Relaxed structures: Pt6Si2Ge

Shear strain was applied to Pt6Si2Ge between [0001] and [11-20]. The strain is the decrease of the right angle between them, in hundredths of a radian. Only the atoms relaxed in the strained cells.

Pt6Si2Ge (P-6), +1.8% shear strain between [0001] and [11-20], relaxed in PBEsol (VASP):
9
Lattice="0.0294 3.2747 -5.6719 0.0294 3.2747 5.6719 3.5438 0.032 0" pbc="T T T"
Pt 3.573 4.187 -4.138
Pt 1.793 2.116 -3.445
Pt 1.817 5.221 -2.13
Si 0.03 3.275 -1.89
Pt 0.012 0.889 -1.53
Pt 1.794 2.532 -0.097
Si 1.772 0.017 0
Pt 0.047 4.782 -0.004
Ge 0.03 3.275 1.89

Pt6Si2Ge (P-6), +3.6% shear strain between [0001] and [11-20], relaxed in PBEsol (VASP):
9
Lattice="0.0588 3.2747 -5.6719 0.0588 3.2747 5.6719 3.5438 0.064 0" pbc="T T T"
Pt 3.601 4.219 -4.138
Pt 1.813 2.128 -3.446
Pt 1.86 5.229 -2.128
Si 0.061 3.275 -1.889
Pt 0.023 0.89 -1.531
Pt 1.815 2.549 -0.097
Si 1.771 0.037 0
Pt 0.093 4.788 -0.003
Ge 0.066 3.274 1.889

Pt6Si2Ge (P-6), +5.4% shear strain between [0001] and [11-20], relaxed in PBEsol (VASP):
9
Lattice="0.0881 3.2747 -5.6719 0.0881 3.2747 5.6719 3.5438 0.096 0" pbc="T T T"
Pt 3.623 4.253 -4.136
Pt 1.829 2.132 -3.452
Pt 1.897 5.228 -2.122
Si 0.097 3.276 -1.888
Pt 0.029 0.893 -1.532
Pt 1.832 2.568 -0.098
Si 1.765 0.06 0
Pt 0.133 4.799 -0.002
Ge 0.13 3.276 1.887
